Orthorhombic TaTi3Au2 from first principles

This crystal was derived from Ta2Au (Fmmm) by replacing 75% of the Ta by Mo in an ordered pattern, then replacing Mo by Ti.

Method
Structure relaxed by r2SCAN in our DFT code. Relaxed separately: the hybrid HSE06 (our DFT code), PBEsol (our DFT code) and the machine-learned potential PET-OMAD-S.

Computing times, on virtual CPUs of a shared AMD EPYC server
Method | k-points | One run
r2SCAN (our DFT code) | 11×9×9 | 2 min on 1 CPU
PBEsol (our DFT code) | 11×9×9 | 69 s on 1 CPU
r2SCAN+D3(BJ)-ATM+SOC (our DFT code) | 11×9×9 | 3 min on 2 CPUs
MS-PBEl (VASP) | 11×9×9 | not given
HSE06 (our DFT code) | 9×7×7 | 1.7 min on 6 CPUs
HISS (our DFT code) | 9×7×7 | 94 s on 6 CPUs
PET-OMAD-S | n/a | under 1 s on 1 CPU
One run is the wall time to compute the 6-atom cell from scratch, at fixed geometry with those k-points, plus any analysis of its bands, orbitals and charges, which differs between methods.

The cell's proportions changed by 35% as it relaxed. HSE06 tends to make a metal's bands too wide and its moments too large, so a GGA is often nearer to measurement. The density of states is a broadened average over interpolated bands, and can be 20% or more from the value at the Fermi level itself.

Structure
The crystal is orthorhombic (Amm2). Its primitive cell in POSCAR format:
TaTi3Au2
1.0
-4.0981 0 0
0 4.1043 0
0 -2.0522 -6.0871
Ti Ta Au
3 1 2
Direct
0.5 0.167 0.3341
0 0.6672 0.3344
0 0.3337 0.6673
0.5 0.8293 0.6587
0 0.0038 0.0076
0.5 0.499 0.998

Properties
Formation energy (eV/atom): r2SCAN gives −0.275, HSE06 gives −0.250, PBEsol gives −0.280, PET-OMAD-S gives −0.284
Volume per atom (Å³): r2SCAN gives 17.06, HSE06 gives 17.08, PBEsol gives 16.63, PET-OMAD-S gives 16.56
Bulk modulus (GPa): HSE06 gives 159, PBEsol gives 161, PET-OMAD-S gives 146
Density of states at E_F (states/eV per atom): r2SCAN gives 0.93, HSE06 gives 0.69, PBEsol gives 0.94
Shear modulus (GPa): HSE06 gives 49, PBEsol gives 45, PET-OMAD-S gives 39
Debye temperature from elasticity (K): HSE06 gives 266, PBEsol gives 255, PET-OMAD-S gives 238

It has no band gap in r2SCAN, and the states at the Fermi level are mainly Ti d. It has none in HSE06 or HISS either. The force field EAM has no result, as it relaxes the crystal to another structure.

Stability
At 0 K, r2SCAN finds no imaginary vibration at the zone centre.